Tetragonal Mg4NiGa from first principles

This crystal was derived from Mg4CuGa (I422) by replacing Cu by Ni.

r2SCAN: meta-GGA DFT, gave the structure
HSE06: hybrid DFT, relaxed for itself
PBEsol: plane-wave DFT, relaxed for itself
PET-OMat-S: machine-learned potential, relaxed for itself

Computing times, on virtual CPUs of a shared AMD EPYC server
Method | k-points | One run
r2SCAN | 10×10×10 | 89 s on 1 CPU
PBEsol | 10×10×10 | 58 s on 1 CPU
r2SCAN (second run) | 10×10×10 | 58 s on 1 CPU
HSE06 | 8×8×8 | 75 s on 6 CPUs
PET-OMat-S | n/a | under 1 s on 1 CPU
One run is the wall time to compute the 6-atom cell from scratch, at fixed geometry with those k-points, plus any analysis of its bands, orbitals and charges, which differs between methods.

The properties listed below are for a state with no moment on Ni. HSE06 tends to make a metal's bands too wide and its moments too large, so a GGA is often nearer to measurement. The density of states is a broadened average over interpolated bands, and can be 20% or more from the value at the Fermi level itself.

Formation energy (eV/atom): r2SCAN gives −0.161, HSE06 gives −0.181, PBEsol gives −0.169, PET-OMat-S gives −0.179
Volume per atom (Å³): r2SCAN gives 18.14, HSE06 gives 18.36, PBEsol gives 18.04, PET-OMat-S gives 18.47
Bulk modulus (GPa): HSE06 gives 60, PBEsol gives 61, PET-OMat-S gives 58
Density of states at E_F (states/eV per atom): r2SCAN gives 0.36, HSE06 gives 0.28, PBEsol gives 0.39
Shear modulus (GPa): HSE06 gives 19, PBEsol gives 27, PET-OMat-S gives 25
Highest phonon at Γ (cm⁻¹): r2SCAN gives 295, HSE06 gives 291, PBEsol gives 288, PET-OMat-S gives 282

It has no band gap in r2SCAN, and the states at the Fermi level are mainly Mg p, Ni d, Ga p and Mg s. It has none in HSE06 either.

At 0 K, r2SCAN finds no imaginary vibration at the zone centre.

The crystal is tetragonal (I422). Its primitive cell in extended XYZ format, in Å:
6
Lattice="2.5034 -3.2971 -3.2971 2.5034 3.2971 3.2971 -2.5034 -3.2971 3.2971" pbc="T T T"
Mg 1.252 -4.37 1.073
Mg 1.252 -1.073 2.224
Mg 1.252 -2.224 -1.073
Mg 1.252 1.073 4.37
Ni 0 0 0
Ga 2.503 0 0